Trigonal Sr3CaRh6Mg2 from first principles

Sr3CaRh6Mg2 was built from Ca2Rh3Zn (R-3m) by replacing Zn by Mg, then replacing 75% of the Ca by Sr in an ordered pattern.

Method
The geometry is from r2SCAN (our DFT code, 500 eV cutoff) under symmetry constraints. Values from PBEsol (our DFT code) and the machine-learned potential PET-OMat-S follow a separate relaxation.

Computing times, on virtual CPUs of a shared AMD EPYC server
Method | k-points | One run
r2SCAN (our DFT code) | 7×7×7 | 2.5 min on 1 CPU
PBEsol (our DFT code) | 7×7×7 | 90 s on 1 CPU
TPSS (VASP) | 7×7×7 | not given
PET-OMat-S | n/a | under 1 s on 1 CPU
One run is the wall time to compute the 12-atom cell from scratch, at fixed geometry with those k-points, plus any analysis of its bands, orbitals and charges, which differs between methods.

The density of states is a broadened average over interpolated bands, and can be 20% or more from the value at the Fermi level itself. A review of the runs doubts the density of states, as the average over energy may be far from the value at the Fermi level itself, and can even change the other way.

Structure
The crystal is trigonal (R3m). Its primitive cell in POSCAR format:
Sr3CaRh6Mg2
1.0
-5.6484 0 0
-2.8242 4.8917 0
2.8242 1.6306 -8.5438
Sr Ca Mg Rh
3 1 2 6
Direct
0.6214 0.1893 0.4321
0.6251 0.6874 0.9377
0.3765 0.8118 0.5647
0.3743 0.3129 0.0614
0.0009 0.9996 0.0013
0.0003 0.4998 0.5005
0.0033 0.7467 0.7533
0.9971 0.2532 0.2474
0.5 0.25 0.7533
0.5007 0.7497 0.2474
0.0033 0.25 0.7533
0.9971 0.7497 0.2474

Properties
Property | Method and value
Formation energy (eV/atom) | r2SCAN gives −0.316, PBEsol gives −0.260, PET-OMat-S gives −0.301
Volume per atom (Å³) | r2SCAN gives 19.67, PBEsol gives 19.19, PET-OMat-S gives 20.20
Bulk modulus (GPa) | PBEsol gives 91, PET-OMat-S gives 78
Density of states within 0.4 eV of E_F (states/eV per atom) | r2SCAN gives 0.83, PBEsol gives 0.94

It has no band gap in r2SCAN, and the states at the Fermi level are mainly Rh d.

Stability
At 0 K, r2SCAN finds no imaginary vibration at the zone centre. Its r2SCAN energy of mixing from Ca2Rh3Mg and Sr2Rh3Mg in the R-3m structure is +5 meV/atom.